TiHf2VO8 (Pmmm)

TiHf2VO8 was modelled from TiHf2NbO8 (Pmmm; itself made from TiO2 by substitution) by replacing Nb by V.

VASP relaxed the cell in LDA, with PBE PAW potentials (O, Ti_sv, V_sv, Hf_pv), a 520 eV cutoff, Gaussian smearing of 0.1 eV. That geometry also served for r2SCAN (VASP). A copy was also relaxed with the machine-learned potential PET-OMat-S.

Computing times, on virtual CPUs of a shared server
Method | k-points | One run
LDA (VASP) | 10×5×4 | 2.8 min on 6 CPUs
r2SCAN (VASP) | 10×5×4 | 7.4 min on 8 CPUs
PET-OMat-S | n/a | under 1 s on 1 CPU
One run is the wall time to compute the 12-atom cell from scratch, at fixed geometry with those k-points, plus any analysis of its bands, orbitals and charges, which differs between methods.

The density of states is a broadened average over interpolated bands, and can be 20% or more from the value at the Fermi level itself. The spins were started parallel, and another order may lie lower.

The crystal is orthorhombic, Pmmm (No. 47), with a = 3.060 Å, b = 6.528 Å, c = 6.577 Å. Its sites are O 2o (1/2, 0.295, 0), 2r (0, 1/2, 0.316), 2p (1/2, 0.208, 1/2), 2q (0, 0, 0.188); Ti 1b (1/2, 0, 0); V 1h (1/2, 1/2, 1/2); Hf 1e (0, 1/2, 0), 1c (0, 0, 1/2).

Property | Method and value
Band gap (eV) | LDA gives 0.00, r2SCAN gives 0.16
Formation energy (eV/atom) | LDA gives −3.451
Spin moment per atom (μB) | LDA gives 0.08, r2SCAN gives 0.08
Volume per atom (Å³) | LDA gives 10.95, PET-OMat-S gives 11.62
Bulk modulus (GPa) | PET-OMat-S gives 216
Density of states within 0.4 eV of E_F (states/eV per atom) | LDA gives 0.25

It has no band gap in LDA, and the states at the Fermi level are mainly V d.

At 0 K, PET-OMat-S finds it unstable, with imaginary vibration at the zone centre (down to 192i cm⁻¹).